Crystal record: Ba2Sr2Au2O (I4/mmm)

Ba2Sr2Au2O was modelled from Ba4Au2O (I4/mmm) by replacing 50% of the Ba by Sr in an ordered pattern.

The geometry is from r2SCAN (VASP, 520 eV cutoff) under symmetry constraints. Single-point runs followed with the hybrid HSE06 (VASP). Values from PBEsol (VASP) and the machine-learned potential MACE-MPA-0 follow a separate relaxation.

Computing times, on virtual CPUs of a shared Intel Xeon server
Method | k-points | One run
r2SCAN (VASP) | 7×7×7 | not given
r2SCAN (GPAW) | 7×7×7 | 15 min on 8 CPUs
PBEsol (VASP) | 7×7×7 | not given
TM (VASP) | 7×7×7 | not given
revTPSS (VASP) | 7×7×7 | not given
HSE06 (VASP) | 6×6×6 | not given
MACE-MPA-0 | n/a | under 1 s on 1 CPU
One run is the wall time to compute the 7-atom cell from scratch, at fixed geometry with those k-points, plus any analysis of its bands, orbitals and charges, which differs between methods. HSE06 (VASP) takes its exact exchange from every second k-point along each axis.

A machine-learned potential finds that this structure, once disturbed, distorts and gains at least 47 meV per atom. HSE06 tends to make a metal's bands too wide and its moments too large, so a GGA is often nearer to measurement. The density of states is a broadened average over interpolated bands, and can be 20% or more from the value at the Fermi level itself.

The crystal is tetragonal (I4/mmm). Its primitive cell in JSON:
{"lattice_angstrom": [[0.0, -5.2065, 0.0], [-5.2065, 0.0, 0.0], [2.6032, -2.6032, -8.2203]], "species": ["O", "Ba", "Ba", "Sr", "Sr", "Au", "Au"], "fractional": [[0.0, 0.0, 0.0], [0.5, 0.0, 0.0], [0.0, 0.5, 0.0], [0.1776, 0.8224, 0.6448], [0.8224, 0.1776, 0.3552], [0.3654, 0.6346, 0.2691], [0.6346, 0.3654, 0.7309]]}

At 0 K, MACE-MPA-0 finds it unstable, with imaginary vibration at the zone centre (down to 133i cm⁻¹).

Method | Formation energy (eV/atom) | Volume per atom (Å³) | Bulk modulus (GPa) | Density of states within 0.4 eV of E_F (states/eV per atom)
r2SCAN | −1.191 | 31.83 | n/a | 0.60
HSE06 | n/a | n/a | n/a | 0.41
PBEsol | −1.080 | 30.59 | n/a | 0.64
MACE-MPA-0 | −1.094 | 33.08 | 29 | n/a

It has no band gap in r2SCAN. It has none in HSE06 either.